Crystal record: C20H8Br2Mn2O8S2 (P-1)

C20H8Br2Mn2O8S2 was modelled from C20H8Cl2Mn2O8S2 (P-1) by replacing Cl by Br.

Method
The geometry is from r2SCAN+rVV10 (our DFT code, 500 eV cutoff) under symmetry constraints. Single-point runs followed with the hybrid HSE06 (VASP).

Computing times, on virtual CPUs of a shared AMD EPYC server
Method | k-points | One run
r2SCAN+rVV10 (our DFT code) | 3×3×2 | 60 s on 2 CPUs
r2SCAN (VASP) | 3×3×2 | not given
HSE06 (VASP) | 2×2×1 | not given
DD-RSH-CAM+SOC (our DFT code) | 2×2×1 | 3.9 min on 4 CPUs
One run is the wall time to compute the 42-atom cell from scratch, at fixed geometry with those k-points, plus any analysis of its bands, orbitals and charges, which differs between methods. One run of DD-RSH-CAM+SOC (our DFT code) leaves out the run for its permittivity.

The properties listed below are for a state with no moment on Mn. The formation energy's elemental references include the Br2 molecule, diamond-cubic C, antiferromagnetic fcc Mn and the S8 molecule.

Properties
Band gap (eV): r2SCAN+rVV10 gives 2.20, HSE06 gives 3.12
Formation energy (eV/atom): r2SCAN+rVV10 gives −0.376
Volume per atom (Å³): r2SCAN+rVV10 gives 12.99
Bulk modulus (GPa): r2SCAN+rVV10 gives 13

In r2SCAN+rVV10 the gap is indirect; the valence edge is mainly C p and S p; the conduction edge is mainly C p and Mn d. The hybrid DD-RSH-CAM+SOC in our DFT code disagrees on the band gap, giving 4.71 eV.

Stability
At 0 K, rVV10 in our DFT code finds no imaginary vibration at the zone centre.

Structure
The crystal is triclinic, P-1 (No. 2), with a = 8.189 Å, b = 8.751 Å, c = 9.294 Å, α = 68.0°, β = 68.0°, γ = 66.3°. Its sites are H 2i (0.334, 0.653, 0.383), 2i (0.056, 0.567, 0.533), 2i (0.722, 0.087, 0.370), 2i (0.000, 0.176, 0.223); C 2i (0.190, 0.919, 0.284), 2i (0.202, 0.749, 0.376), 2i (0.044, 0.699, 0.462), 2i (0.128, 0.179, 0.544), 2i (0.144, 0.008, 0.628), 2i (0.016, 0.041, 0.287), 2i (0.556, 0.264, 0.007), 2i (0.640, 0.583, 0.204), 2i (0.195, 0.368, 0.086), 2i (0.201, 0.175, 0.925); O 2i (0.667, 0.288, 0.033), 2i (0.658, 0.456, 0.305), 2i (0.080, 0.464, 0.155), 2i (0.095, 0.141, 0.901); S 2i (0.601, 0.026, 0.815); Br 2i (0.342, 0.254, 0.446); Mn 2i (0.628, 0.770, 0.035).